Relaxed structures: ZrSi2

The outermost plane of Zr on both faces of a (110) film of ZrSi2 was replaced by Ti, Hf or Ta. The film has 12 atoms in its cell. They relaxed, at the in-plane lattice that an earlier step gave it.

A (110) film of ZrSi2, about 7 Å thick, relaxed in PBEsol (VASP):
12
Lattice="3.6614 0 0 0 7.5131 0 0 0 19.3792" pbc="T T F"
Zr 0.915 6.014 6.676
Si 2.746 4.048 7.151
Si 0.915 1.195 7.522
Si 2.746 7.279 8.072
Si 0.915 4.42 8.772
Zr 2.746 2.332 9.31
Zr 0.915 6.978 10.069
Si 2.746 4.89 10.608
Si 0.915 2.031 11.307
Si 2.746 0.602 11.857
Si 0.915 5.262 12.228
Zr 2.746 3.296 12.703

A (110) film of ZrSi2, about 7 Å thick, with Ti for the outermost Zr, relaxed in PBEsol (VASP):
12
Lattice="3.6614 0 0 0 7.5131 0 0 0 19.0272" pbc="T T F"
Ti 0.915 6.02 6.678
Si 2.746 4.19 6.974
Si 0.915 1.07 7.365
Si 2.746 7.173 7.943
Si 0.915 4.434 8.6
Zr 2.746 2.334 9.067
Zr 0.915 6.976 9.96
Si 2.746 4.876 10.427
Si 0.915 2.137 11.084
Si 2.746 0.727 11.663
Si 0.915 5.12 12.053
Ti 2.746 3.29 12.349

A (110) film of ZrSi2, about 7 Å thick, with Hf for the outermost Zr, relaxed in PBEsol (VASP):
12
Lattice="3.6614 0 0 0 7.5131 0 0 0 19.0272" pbc="T T F"
Hf 0.915 6.016 6.55
Si 2.746 4.066 6.961
Si 0.915 1.172 7.327
Si 2.746 7.272 7.921
Si 0.915 4.428 8.606
Zr 2.746 2.336 9.105
Zr 0.915 6.974 9.922
Si 2.746 4.883 10.422
Si 0.915 2.038 11.107
Si 2.746 0.625 11.7
Si 0.915 5.244 12.067
Hf 2.746 3.294 12.477

A (110) film of ZrSi2, about 7 Å thick, with Ta for the outermost Zr, relaxed in PBEsol (VASP):
12
Lattice="3.6614 0 0 0 7.5131 0 0 0 19.0272" pbc="T T F"
Ta 0.915 6.035 6.703
Si 2.746 4.189 6.921
Si 0.915 1.125 7.339
Si 2.746 7.247 7.972
Si 0.915 4.448 8.629
Zr 2.746 2.353 9.053
Zr 0.915 6.957 9.974
Si 2.746 4.862 10.398
Si 0.915 2.063 11.055
Si 2.746 0.672 11.689
Si 0.915 5.121 12.106
Ta 2.746 3.275 12.324
